Hexagonal Ba3Cr8Bi4 from first principles

The starting structure is that of Sr3Cu8Sn4 (P63mc), with Cu replaced by Cr, Sr replaced by Ba, and Sn replaced by Bi.

VASP relaxed the atoms and the lattice in PBE, with PBE PAW potentials (Cr_pv, Ba_sv_GW, Bi), a 520 eV cutoff, Gaussian smearing of 0.1 eV and 3×3×3 k-points along the computed cell's own vectors. The spins are collinear and spin–orbit coupling is left out, so no moment has an orbital part. An atom's moment is the part within a sphere round it, so the atoms' moments needn't add up to the cell's. In a test, such moments on V to Ni lay typically 0.2 to 0.4 μB from measured ordered moments.

Computing times, on virtual CPUs of a shared server
Method | k-points | Work | Runs | Total CPU time
PBE (VASP) | 3×3×3 | 1 cell of 30 atoms, relaxed | 6 | 27 h
A total includes any relaxation, mostly from another method's geometry, and further runs for band edges, spin states, other properties or references, whose cells and meshes can differ.

The PBE formation energy is against the pure elements, each relaxed by the same method, and has no fitted corrections. In a test on known compounds, such values lay typically 0.05 eV per atom from measured enthalpies, and over 0.18 in one case of ten.

Net spin moment of the 30-atom cell: PBE gives 18.02 μB
Formation energy: PBE gives 0.138 eV/atom
Volume: PBE gives 24.72 Å³ per atom

In PBE the state given has antiparallel spins that don't cancel, and no gap or one of under 0.1 eV. Its spins started with sizes of 3 μB on Cr. The crystal was relaxed from a start with parallel spins. No other order was tried, so the true one is left open. The relaxation kept the symmetry of the atoms and their starting spins. Any distortions of under 0.02 Å were then averaged out.

As the formation energy is positive, the crystal is unstable against its elements in this method.

The crystal is hexagonal, P63mc (No. 186), with a = 10.251 Å, c = 8.149 Å. These and the sites are of the conventional cell, and the computed one has 30 atoms.

Element | Site | Position | Spin moment in PBE (μB)
Cr | 6c | 0.1512, 0.3025, 0.1669 | 3.44
Cr | 6c | 0.0902, 0.1804, 0.4841 | −2.89
Cr | 2b | 2/3, 1/3, 0.3267 | 3.85
Cr | 2a | 0, 0, 0.2362 | 2.45
Ba | 6c | 0.0525, 0.5262, 0.4970 | 0.01
Bi | 6c | 0.3318, 0.1659, 0.2986 | −0.04
Bi | 2b | 1/3, 2/3, 0.1800 | −0.12